Relaxed structures: PdIn

In PdIn, one Pd atom in 16 was replaced by Co, Zn or Cd. All runs used one cell of 32 atoms, in which the atoms and the lattice relaxed.

Co substituting for Pd in PdIn (Pm-3m), 1 in 16, spin-polarized, relaxed in r2SCAN:
{"group": "Fm-3m", "cell": {"a": 13.05}, "sites": [["Co", "4a", 0, 0, 0], ["In", "32f", 0.1241, 0.1241, 0.1241], ["In", "32f", 0.1248, 0.1248, 0.3752], ["Pd", "4b", 0, 0, 0.5], ["Pd", "8c", 0.25, 0.25, 0.25], ["Pd", "24d", 0, 0.25, 0.25], ["Pd", "24e", 0, 0, 0.2477]]}

Co substituting for Pd in PdIn (Pm-3m), 1 in 16, spin-polarized, relaxed in PBEsol:
{"group": "Fm-3m", "cell": {"a": 12.952}, "sites": [["Co", "4a", 0, 0, 0], ["In", "32f", 0.1228, 0.1228, 0.1228], ["In", "32f", 0.1254, 0.1254, 0.3746], ["Pd", "4b", 0, 0, 0.5], ["Pd", "8c", 0.25, 0.25, 0.25], ["Pd", "24d", 0, 0.25, 0.25], ["Pd", "24e", 0, 0, 0.2501]]}

Zn substituting for Pd in PdIn (Pm-3m), 1 in 16, relaxed in r2SCAN:
{"group": "Fm-3m", "cell": {"a": 13.093}, "sites": [["In", "32f", 0.1242, 0.1242, 0.3758], ["In", "32f", 0.1269, 0.1269, 0.1269], ["Pd", "4b", 0, 0, 0.5], ["Pd", "8c", 0.25, 0.25, 0.25], ["Pd", "24d", 0, 0.25, 0.25], ["Pd", "24e", 0, 0, 0.2468], ["Zn", "4a", 0, 0, 0]]}

Zn substituting for Pd in PdIn (Pm-3m), 1 in 16, relaxed in PBEsol:
{"group": "Fm-3m", "cell": {"a": 13.018}, "sites": [["In", "32f", 0.1243, 0.1243, 0.3757], ["In", "32f", 0.1268, 0.1268, 0.1268], ["Pd", "4b", 0, 0, 0.5], ["Pd", "8c", 0.25, 0.25, 0.25], ["Pd", "24d", 0, 0.25, 0.25], ["Pd", "24e", 0, 0, 0.2474], ["Zn", "4a", 0, 0, 0]]}

Cd substituting for Pd in PdIn (Pm-3m), 1 in 16, relaxed in r2SCAN:
{"group": "Fm-3m", "cell": {"a": 13.141}, "sites": [["Cd", "4a", 0, 0, 0], ["In", "32f", 0.1237, 0.1237, 0.3763], ["In", "32f", 0.1294, 0.1294, 0.1294], ["Pd", "4b", 0, 0, 0.5], ["Pd", "8c", 0.25, 0.25, 0.25], ["Pd", "24d", 0, 0.25, 0.25], ["Pd", "24e", 0, 0, 0.2447]]}

Cd substituting for Pd in PdIn (Pm-3m), 1 in 16, relaxed in PBEsol:
{"group": "Fm-3m", "cell": {"a": 13.067}, "sites": [["Cd", "4a", 0, 0, 0], ["In", "32f", 0.1238, 0.1238, 0.3762], ["In", "32f", 0.1291, 0.1291, 0.1291], ["Pd", "4b", 0, 0, 0.5], ["Pd", "8c", 0.25, 0.25, 0.25], ["Pd", "24d", 0, 0.25, 0.25], ["Pd", "24e", 0, 0, 0.2457]]}

Cd substituting for Pd in PdIn (Pm-3m), 1 in 16, relaxed in HSE06:
{"group": "Fm-3m", "cell": {"a": 13.153}, "sites": [["Cd", "4a", 0, 0, 0], ["In", "32f", 0.1236, 0.1236, 0.3764], ["In", "32f", 0.1296, 0.1296, 0.1296], ["Pd", "4b", 0, 0, 0.5], ["Pd", "8c", 0.25, 0.25, 0.25], ["Pd", "24d", 0, 0.25, 0.25], ["Pd", "24e", 0, 0, 0.2446]]}
